Relaxed structures: KYIn2I6

One point defect at a time was put into KYIn2I6: Y-on-In antisite (site 1 of 2); In vacancy (site 2 of 2); I vacancy (4-fold site). The perfect cell has 30 atoms. Its lattice was held, and the atoms relaxed.

A neutral Y-on-In antisite (site 1 of 2) in KYIn2I6 (R3), 30-atom cell, spin-polarized, relaxed in HSE06:
30
Lattice="-4.3129 7.4702 0 4.3129 7.4702 0 0 0 -22.3086" pbc="T T T"
In 0 9.96 -22.052
I -0.937 2.608 -20.131
I 2.523 5.354 -20.131
I -1.586 6.978 -20.131
Y 0 4.98 -18.524
In 0 0 -18.024
I 1.312 2.991 -16.57
I -2.378 4.839 -16.57
I 1.067 7.111 -16.57
K 0 9.96 -14.796
In 0 4.98 -14.196
I -1.791 7.905 -12.33
I 2.676 9.437 -12.33
I -0.885 12.539 -12.33
Y 0 0 -10.649
In 0 9.96 -10.362
I 0.971 2.274 -8.818
I -2.829 5.492 -8.818
I 1.858 7.174 -8.818
Y 0 0 -7.012
K 0 4.98 -6.944
I -1.672 7.897 -5.316
I 2.623 9.544 -5.316
I -0.95 12.44 -5.316
In 0 4.98 -3.467
Y 0 9.96 -3.414
I 1.078 7.534 -1.873
I -2.64 10.24 -1.873
I 1.562 12.107 -1.873
K 0 0 -0.194

A neutral Y-on-In antisite (site 1 of 2) in KYIn2I6 (R3), 30-atom cell, spin-polarized, relaxed in PBEsol:
30
Lattice="-4.2123 7.296 0 4.2123 7.296 0 0 0 -21.6015" pbc="T T T"
In 0 9.728 -20.788
I -0.952 2.541 -19.556
I 2.487 5.201 -19.556
I -1.536 6.85 -19.556
Y 0 4.864 -17.899
In 0 0 -17.506
I 1.175 2.814 -16.006
I -2.363 4.872 -16.006
I 1.188 6.907 -16.006
K 0 9.728 -14.4
In 0 4.864 -13.582
I -1.685 7.623 -12.087
I 2.665 9.321 -12.087
I -0.98 12.24 -12.087
Y 0 0 -10.433
In 0 9.728 -10.126
I 1.04 2.24 -8.643
I -2.792 5.275 -8.643
I 1.752 7.077 -8.643
Y 0 0 -6.856
K 0 4.864 -6.705
I -1.691 7.734 -5.112
I 2.572 9.261 -5.112
I -0.881 12.189 -5.112
Y 0 9.728 -3.498
In 0 4.864 -3.212
I 0.837 7.486 -1.611
I -2.36 10.124 -1.611
I 1.523 11.574 -1.611
K 0 0 -0.406

A neutral Y-on-In antisite (site 1 of 2) in KYIn2I6 (R3), 30-atom cell, spin-polarized, relaxed in r2SCAN:
30
Lattice="-4.3035 7.4539 0 4.3035 7.4539 0 0 0 -21.8576" pbc="T T T"
In 0 9.938 -21.457
I -0.925 2.586 -19.781
I 2.526 5.36 -19.781
I -1.602 6.962 -19.781
Y 0 4.969 -18.166
In 0 0 -17.673
I 1.294 2.961 -16.214
I -2.386 4.853 -16.214
I 1.092 7.094 -16.214
K 0 9.938 -14.549
In 0 4.969 -13.846
I -1.773 7.916 -12.17
I 2.637 9.414 -12.17
I -0.865 12.485 -12.17
Y 0 0 -10.497
In 0 9.938 -10.173
I 0.94 2.317 -8.684
I -2.767 5.482 -8.684
I 1.827 7.109 -8.684
Y 0 0 -6.886
K 0 4.969 -6.764
I -1.679 7.911 -5.177
I 2.596 9.498 -5.177
I -0.916 12.407 -5.177
In 0 4.969 -3.371
Y 0 9.938 -3.254
I 1.025 7.468 -1.734
I -2.652 10.286 -1.734
I 1.627 12.061 -1.734
K 0 0 -0.261

A neutral In vacancy (site 2 of 2) in KYIn2I6 (R3), 30-atom cell, spin-polarized, relaxed in HSE06:
29
Lattice="-4.3129 7.4702 0 4.3129 7.4702 0 0 0 -22.3086" pbc="T T T"
In 0 9.96 -21.632
K 0 0 -21.403
I -1.545 2.945 -20.187
I 2.534 4.66 -20.187
I -0.99 7.335 -20.187
Y 0 4.98 -18.389
I 0.947 2.75 -16.651
I -2.405 5.275 -16.651
I 1.458 6.916 -16.651
K 0 9.96 -15.465
In 0 4.98 -14.261
I -1.805 7.927 -12.763
I 2.664 9.414 -12.763
I -0.858 12.54 -12.763
Y 0 0 -11.169
In 0 9.96 -10.677
I 1.026 2.148 -9.202
I -2.966 5.508 -9.202
I 1.94 7.285 -9.202
K 0 4.98 -7.424
In 0 0 -6.878
I -0.848 7.532 -4.952
I 2.527 10.44 -4.952
I -1.679 11.909 -4.952
Y 0 9.96 -3.405
In 0 4.98 -2.765
I 1.49 8.113 -1.43
I -2.345 9.594 -1.43
I 0.855 12.174 -1.43

A neutral In vacancy (site 2 of 2) in KYIn2I6 (R3), 30-atom cell, spin-polarized, relaxed in PBEsol:
29
Lattice="-4.2123 7.296 0 4.2123 7.296 0 0 0 -21.6015" pbc="T T T"
K 0 0 -20.927
In 0 9.728 -20.924
I -1.501 2.795 -19.476
I 2.542 4.598 -19.476
I -1.041 7.198 -19.476
Y 0 4.864 -17.744
I 0.866 2.615 -16.034
I -2.381 5.238 -16.034
I 1.515 6.739 -16.034
K 0 9.728 -14.948
In 0 4.864 -13.711
I -1.73 7.66 -12.374
I 2.656 9.264 -12.374
I -0.926 12.26 -12.374
Y 0 0 -10.761
In 0 9.728 -10.384
I 1.861 7.322 -8.811
I -3.014 9.319 -8.811
I 1.153 12.542 -8.811
K 0 4.864 -7.316
In 0 0 -6.496
I -0.948 7.361 -4.916
I 2.524 10.09 -4.916
I -1.576 11.732 -4.916
Y 0 9.728 -3.376
In 0 4.864 -2.831
I 1.341 7.769 -1.447
I -2.367 9.546 -1.447
I 1.026 11.869 -1.447

A neutral In vacancy (site 2 of 2) in KYIn2I6 (R3), 30-atom cell, spin-polarized, relaxed in r2SCAN:
29
Lattice="-4.3035 7.4539 0 4.3035 7.4539 0 0 0 -21.8576" pbc="T T T"
In 0 9.938 -21.199
K 0 0 -20.979
I -1.545 2.939 -19.763
I 2.531 4.646 -19.763
I -0.986 7.322 -19.763
Y 0 4.969 -17.955
I 0.914 2.709 -16.226
I -2.414 5.308 -16.226
I 1.501 6.891 -16.226
K 0 9.938 -15.15
In 0 4.969 -13.855
I -1.793 7.946 -12.55
I 2.622 9.382 -12.55
I -0.829 12.487 -12.55
Y 0 0 -10.954
In 0 9.938 -10.446
I 1.036 2.148 -8.989
I -2.961 5.483 -8.989
I 1.925 7.277 -8.989
K 0 4.969 -7.309
In 0 0 -6.667
I -0.83 7.498 -4.939
I 2.528 10.44 -4.939
I -1.699 11.877 -4.939
Y 0 9.938 -3.388
In 0 4.969 -2.739
I 1.535 8.088 -1.441
I -2.37 9.534 -1.441
I 0.835 12.193 -1.441

A neutral I vacancy (4-fold site) in KYIn2I6 (R3), 30-atom cell, spin-polarized, relaxed in HSE06:
29
Lattice="-4.3129 7.4702 0 4.3129 7.4702 0 0 0 -22.3086" pbc="T T T"
K -4.222 7.495 -21.889
I -0.898 2.779 -19.711
I 2.624 5.42 -19.684
I -1.436 7.182 -19.705
K 0.094 10.128 -18.255
Y 0.078 5.13 -18.037
In -4.199 7.635 -17.443
I 1.463 3.174 -16.187
I -2.334 4.944 -16.226
I 1.121 7.367 -16.239
In 0.173 5.266 -13.706
I -2.122 8.1 -12.671
I -0.777 12.668 -12.691
I 2.503 9.989 -12.39
Y 3.886 7.727 -11.221
In -0.463 9.721 -10.466
I 1.366 7.01 -9.695
I -3.392 8.605 -8.737
K 0.172 4.556 -7.574
I -0.702 7.452 -5.271
I 2.541 10.358 -5.258
I -1.546 11.766 -5.277
In -4.21 7.396 -4.455
Y 0.08 9.853 -3.471
In 0.074 4.933 -3.194
I -2.631 9.359 -2.063
I 1.899 7.799 -2.03
I 0.968 12.488 -2.04
In 0.083 9.937 -0.109

A neutral I vacancy (4-fold site) in KYIn2I6 (R3), 30-atom cell, spin-polarized, relaxed in PBEsol:
29
Lattice="-4.2123 7.296 0 4.2123 7.296 0 0 0 -21.6015" pbc="T T T"
In 0.109 9.723 -21.54
K -4.109 7.328 -21.116
I -1.018 2.771 -19.14
I 2.594 5.157 -19.099
I -1.292 7.129 -19.123
Y 0.074 5.023 -17.454
K 0.082 9.914 -17.448
In 0.1 0.188 -17.045
I 1.279 2.999 -15.595
I -2.314 5.021 -15.637
I 1.259 7.155 -15.647
In 0.138 5.185 -13.177
I -2.063 7.903 -12.422
I -0.754 12.283 -12.431
I 2.387 9.77 -12.126
Y 3.773 7.516 -10.984
In -0.497 9.513 -10.231
I 1.204 6.778 -9.606
I -3.334 8.37 -8.509
K 0.172 4.45 -7.358
I -0.697 7.276 -5.113
I 2.549 10.067 -5.071
I -1.47 11.534 -5.103
In -4.076 7.217 -4.223
Y 0.107 9.624 -3.316
In 0.111 4.811 -3.074
I 1.86 7.572 -1.889
I -2.565 9.187 -1.916
I 1.024 12.199 -1.895

A neutral I vacancy (4-fold site) in KYIn2I6 (R3), 30-atom cell, spin-polarized, relaxed in r2SCAN:
29
Lattice="-4.3035 7.4539 0 4.3035 7.4539 0 0 0 -21.8576" pbc="T T T"
K -4.218 7.477 -21.43
I -0.884 2.755 -19.312
I 2.635 5.417 -19.275
I -1.449 7.171 -19.302
K 0.097 10.113 -17.89
Y 0.08 5.117 -17.634
In -4.17 7.606 -17.003
I 1.494 3.175 -15.784
I -2.337 4.913 -15.827
I 1.107 7.386 -15.837
In 0.229 5.297 -13.334
I -0.716 12.656 -12.504
I -2.056 8.156 -12.423
I 2.491 9.976 -12.18
Y 3.904 7.724 -11.014
In -0.439 9.726 -10.186
I 1.336 7.002 -9.539
I -3.383 8.548 -8.492
K 0.093 4.527 -7.524
I -1.591 11.719 -5.259
I -0.697 7.385 -5.237
I 2.529 10.323 -5.21
In -4.217 7.376 -4.422
Y 0.055 9.819 -3.437
In 0.073 4.911 -3.158
I 1.885 7.776 -1.975
I -2.653 9.306 -2.036
I 0.943 12.464 -2.004
In 0.075 9.923 -0.084
